Relaxed structures: Ru2PtNiAl4

In Ru2PtNiAl4, one Ni atom in 4 was replaced by Li, Co or Cu. All runs used one cell of 32 atoms, in which the atoms and the lattice relaxed.

Ru2PtNiAl4 (P4/mmm), relaxed in r2SCAN:
{"group": "P4/mmm", "cell": {"a": 3.014, "c": 11.577}, "sites": [["Al", "2g", 0, 0, 0.1213], ["Al", "2g", 0, 0, 0.3619], ["Ni", "1c", 0.5, 0.5, 0], ["Pt", "1d", 0.5, 0.5, 0.5], ["Ru", "2h", 0.5, 0.5, 0.2425]]}

Ru2PtNiAl4 (P4/mmm), relaxed in r2SCAN+rVV10:
{"group": "P4/mmm", "cell": {"a": 3.007, "c": 11.552}, "sites": [["Al", "2g", 0, 0, 0.1212], ["Al", "2g", 0, 0, 0.362], ["Ni", "1c", 0.5, 0.5, 0], ["Pt", "1d", 0.5, 0.5, 0.5], ["Ru", "2h", 0.5, 0.5, 0.2426]]}

Li substituting for Ni in Ru2PtNiAl4 (P4/mmm), 1 in 4, relaxed in r2SCAN:
{"group": "I4/mmm", "cell": {"a": 6.052, "c": 23.181}, "sites": [["Al", "16m", 0.2435, 0.2435, 0.4381], ["Al", "16m", 0.2479, 0.2479, 0.1814], ["Li", "2a", 0, 0, 0], ["Ni", "2b", 0, 0, 0.5], ["Ni", "4c", 0, 0.5, 0], ["Pt", "4d", 0, 0.5, 0.25], ["Pt", "4e", 0, 0, 0.25], ["Ru", "4e", 0, 0, 0.1198], ["Ru", "4e", 0, 0, 0.3768], ["Ru", "8g", 0, 0.5, 0.1216]]}

Li substituting for Ni in Ru2PtNiAl4 (P4/mmm), 1 in 4, relaxed in PBEsol:
{"group": "I4/mmm", "cell": {"a": 6.041, "c": 23.133}, "sites": [["Al", "16m", 0.2439, 0.2439, 0.4383], ["Al", "16m", 0.248, 0.248, 0.1816], ["Li", "2a", 0, 0, 0], ["Ni", "2b", 0, 0, 0.5], ["Ni", "4c", 0, 0.5, 0], ["Pt", "4d", 0, 0.5, 0.25], ["Pt", "4e", 0, 0, 0.2501], ["Ru", "4e", 0, 0, 0.12], ["Ru", "4e", 0, 0, 0.3769], ["Ru", "8g", 0, 0.5, 0.1216]]}

Li substituting for Ni in Ru2PtNiAl4 (P4/mmm), 1 in 4, relaxed in r2SCAN+rVV10:
{"group": "I4/mmm", "cell": {"a": 6.038, "c": 23.132}, "sites": [["Al", "16m", 0.2437, 0.2437, 0.0618], ["Al", "16m", 0.248, 0.248, 0.3185], ["Li", "2b", 0, 0, 0.5], ["Ni", "2a", 0, 0, 0], ["Ni", "4c", 0, 0.5, 0], ["Pt", "4d", 0, 0.5, 0.25], ["Pt", "4e", 0, 0, 0.25], ["Ru", "4e", 0, 0, 0.1232], ["Ru", "4e", 0, 0, 0.3801], ["Ru", "8g", 0, 0.5, 0.1216]]}

Co substituting for Ni in Ru2PtNiAl4 (P4/mmm), 1 in 4, spin-polarized, relaxed in r2SCAN:
{"group": "I4/mmm", "cell": {"a": 6.02, "c": 23.214}, "sites": [["Al", "16m", 0.2486, 0.2486, 0.4393], ["Al", "16m", 0.2495, 0.2495, 0.1809], ["Co", "2b", 0, 0, 0.5], ["Ni", "2a", 0, 0, 0], ["Ni", "4c", 0, 0.5, 0], ["Pt", "4d", 0, 0.5, 0.25], ["Pt", "4e", 0, 0, 0.2496], ["Ru", "4e", 0, 0, 0.1207], ["Ru", "4e", 0, 0, 0.3776], ["Ru", "8g", 0, 0.5, 0.1214]]}

Co substituting for Ni in Ru2PtNiAl4 (P4/mmm), 1 in 4, spin-polarized, relaxed in PBEsol:
{"group": "I4/mmm", "cell": {"a": 6.003, "c": 23.179}, "sites": [["Al", "16m", 0.2473, 0.2473, 0.4397], ["Al", "16m", 0.249, 0.249, 0.181], ["Co", "2b", 0, 0, 0.5], ["Ni", "2a", 0, 0, 0], ["Ni", "4c", 0, 0.5, 0], ["Pt", "4d", 0, 0.5, 0.25], ["Pt", "4e", 0, 0, 0.2497], ["Ru", "4e", 0, 0, 0.1203], ["Ru", "4e", 0, 0, 0.3773], ["Ru", "8g", 0, 0.5, 0.1214]]}

Co substituting for Ni in Ru2PtNiAl4 (P4/mmm), 1 in 4, spin-polarized, relaxed in r2SCAN+rVV10:
{"group": "I4/mmm", "cell": {"a": 6.007, "c": 23.163}, "sites": [["Al", "16m", 0.2486, 0.2486, 0.4393], ["Al", "16m", 0.2495, 0.2495, 0.181], ["Co", "2b", 0, 0, 0.5], ["Ni", "2a", 0, 0, 0], ["Ni", "4c", 0, 0.5, 0], ["Pt", "4d", 0, 0.5, 0.25], ["Pt", "4e", 0, 0, 0.2496], ["Ru", "4e", 0, 0, 0.1207], ["Ru", "4e", 0, 0, 0.3775], ["Ru", "8g", 0, 0.5, 0.1214]]}

Cu substituting for Ni in Ru2PtNiAl4 (P4/mmm), 1 in 4, relaxed in r2SCAN:
{"group": "I4/mmm", "cell": {"a": 6.046, "c": 23.13}, "sites": [["Al", "16m", 0.2452, 0.2452, 0.0615], ["Al", "16m", 0.2485, 0.2485, 0.3187], ["Cu", "2b", 0, 0, 0.5], ["Ni", "2a", 0, 0, 0], ["Ni", "4c", 0, 0.5, 0], ["Pt", "4d", 0, 0.5, 0.25], ["Pt", "4e", 0, 0, 0.2504], ["Ru", "4e", 0, 0, 0.1228], ["Ru", "4e", 0, 0, 0.3804], ["Ru", "8g", 0, 0.5, 0.1214]]}

Cu substituting for Ni in Ru2PtNiAl4 (P4/mmm), 1 in 4, relaxed in PBEsol:
{"group": "I4/mmm", "cell": {"a": 6.037, "c": 23.073}, "sites": [["Al", "16m", 0.2453, 0.2453, 0.4387], ["Al", "16m", 0.2485, 0.2485, 0.1815], ["Cu", "2a", 0, 0, 0], ["Ni", "2b", 0, 0, 0.5], ["Ni", "4c", 0, 0.5, 0], ["Pt", "4d", 0, 0.5, 0.25], ["Pt", "4e", 0, 0, 0.2496], ["Ru", "4e", 0, 0, 0.1196], ["Ru", "4e", 0, 0, 0.3771], ["Ru", "8g", 0, 0.5, 0.1214]]}

Cu substituting for Ni in Ru2PtNiAl4 (P4/mmm), 1 in 4, relaxed in r2SCAN+rVV10:
{"group": "I4/mmm", "cell": {"a": 6.032, "c": 23.079}, "sites": [["Al", "16m", 0.2453, 0.2453, 0.0614], ["Al", "16m", 0.2485, 0.2485, 0.3186], ["Cu", "2b", 0, 0, 0.5], ["Ni", "2a", 0, 0, 0], ["Ni", "4c", 0, 0.5, 0], ["Pt", "4d", 0, 0.5, 0.25], ["Pt", "4e", 0, 0, 0.2504], ["Ru", "4e", 0, 0, 0.1228], ["Ru", "4e", 0, 0, 0.3803], ["Ru", "8g", 0, 0.5, 0.1214]]}
